Relaxed structures: Ga3Al2N4Sb

Biaxial strain was applied to Ga3Al2N4Sb in the (001) plane. Positive strain is tensile. Indices refer to the conventional cell of the ordered crystal (Cm). The atoms and the rest of the lattice relaxed, so that the only stress is the imposed one.

Ga3Al2N4Sb (Cm), +1% biaxial strain in the (001) plane, relaxed in PBEsol (VASP):
{"group": "Cm", "cell": {"a": 11.235, "b": 3.26, "c": 8.44, "beta": 119.96}, "sites": [["Al", "2a", 0.0865, 0.5, 0.4072], ["Al", "2a", 0.2935, 0.5, 0.1833], ["Ga", "2a", 0.0183, 0, 0.0701], ["Ga", "2a", 0.2517, 0, 0.8118], ["Ga", "2a", 0.3395, 0, 0.5031], ["N", "2a", 0.1214, 0.5, 0.2006], ["N", "2a", 0.1774, 0, 0.5337], ["N", "2a", 0.3179, 0.5, 0.9713], ["N", "2a", 0.387, 0, 0.3092], ["Sb", "2a", 0.0068, 0, 0.7596]]}

Ga3Al2N4Sb (Cm), +2% biaxial strain in the (001) plane, relaxed in PBEsol (VASP):
{"group": "Cm", "cell": {"a": 11.347, "b": 3.292, "c": 8.404, "beta": 120.71}, "sites": [["Al", "2a", 0.0866, 0.5, 0.4076], ["Al", "2a", 0.2942, 0.5, 0.1838], ["Ga", "2a", 0.0186, 0, 0.0696], ["Ga", "2a", 0.2499, 0, 0.8121], ["Ga", "2a", 0.3389, 0, 0.5039], ["N", "2a", 0.122, 0.5, 0.201], ["N", "2a", 0.1777, 0, 0.5341], ["N", "2a", 0.3185, 0.5, 0.9704], ["N", "2a", 0.3868, 0, 0.3094], ["Sb", "2a", 0.0068, 0, 0.7583]]}

Ga3Al2N4Sb (Cm), +3% biaxial strain in the (001) plane, relaxed in PBEsol (VASP):
{"group": "Cm", "cell": {"a": 11.458, "b": 3.324, "c": 8.372, "beta": 121.52}, "sites": [["Al", "2a", 0.2053, 0, 0.8156], ["Al", "2a", 0.4133, 0, 0.5923], ["Ga", "2a", 0.1609, 0.5, 0.4943], ["Ga", "2a", 0.2517, 0.5, 0.1878], ["Ga", "2a", 0.4813, 0.5, 0.9312], ["N", "2a", 0.1137, 0.5, 0.6906], ["N", "2a", 0.1808, 0, 0.0302], ["N", "2a", 0.3221, 0.5, 0.4661], ["N", "2a", 0.3777, 0, 0.7987], ["Sb", "2a", 0.4932, 0.5, 0.2432]]}

Ga3Al2N4Sb (Cm), +3% biaxial strain in the (001) plane, other dimensions held, relaxed in PBEsol (VASP):
{"group": "Cm", "cell": {"a": 11.458, "b": 3.324, "c": 8.525, "beta": 119.94}, "sites": [["Al", "2a", 0.2044, 0, 0.8138], ["Al", "2a", 0.4126, 0, 0.5944], ["Ga", "2a", 0.16, 0.5, 0.4947], ["Ga", "2a", 0.2507, 0.5, 0.1866], ["Ga", "2a", 0.4822, 0.5, 0.9311], ["N", "2a", 0.1128, 0.5, 0.689], ["N", "2a", 0.1813, 0, 0.0278], ["N", "2a", 0.3224, 0.5, 0.4683], ["N", "2a", 0.3795, 0, 0.8022], ["Sb", "2a", 0.4941, 0.5, 0.2422]]}
